Relaxed structures: Y2Pt2SiTe

One point defect at a time was put into Y2Pt2SiTe: Y vacancy (10-fold site); Pt-on-Te antisite. The perfect cell has 24 atoms. Its lattice was held, and the atoms relaxed.

A neutral Y vacancy (10-fold site) in Y2Pt2SiTe (R3m), 24-atom cell, relaxed in PBEsol (VASP):
{"group": "R3m", "cell": {"a": 9.059, "c": 22.496}, "sites": [["Pt", "3a", 0, 0, 0.1117], ["Pt", "3a", 0, 0, 0.631], ["Pt", "9b", 0.0029, 0.5014, 0.1177], ["Pt", "9b", 0.2086, 0.1043, 0.293], ["Si", "3a", 0, 0, 0.0054], ["Si", "9b", 0.1704, 0.3408, 0.3334], ["Te", "3a", 0, 0, 0.5049], ["Te", "9b", 0.17, 0.3401, 0.8371], ["Y", "3a", 0, 0, 0.7491], ["Y", "9b", 0.1696, 0.3391, 0.0725], ["Y", "9b", 0.181, 0.362, 0.5939]]}

A neutral Pt-on-Te antisite in Y2Pt2SiTe (R3m), 24-atom cell, relaxed in PBEsol (VASP):
{"group": "R3m", "cell": {"a": 9.059, "c": 22.496}, "sites": [["Pt", "3a", 0, 0, 0.1157], ["Pt", "3a", 0, 0, 0.5046], ["Pt", "3a", 0, 0, 0.636], ["Pt", "9b", 0.0046, 0.5023, 0.63], ["Pt", "9b", 0.1672, 0.3344, 0.4489], ["Si", "3a", 0, 0, 0.998], ["Si", "9b", 0.1675, 0.3351, 0.3332], ["Te", "9b", 0.1687, 0.3375, 0.8367], ["Y", "3a", 0, 0, 0.2555], ["Y", "3a", 0, 0, 0.7508], ["Y", "9b", 0.016, 0.508, 0.2502], ["Y", "9b", 0.1693, 0.3386, 0.0809]]}
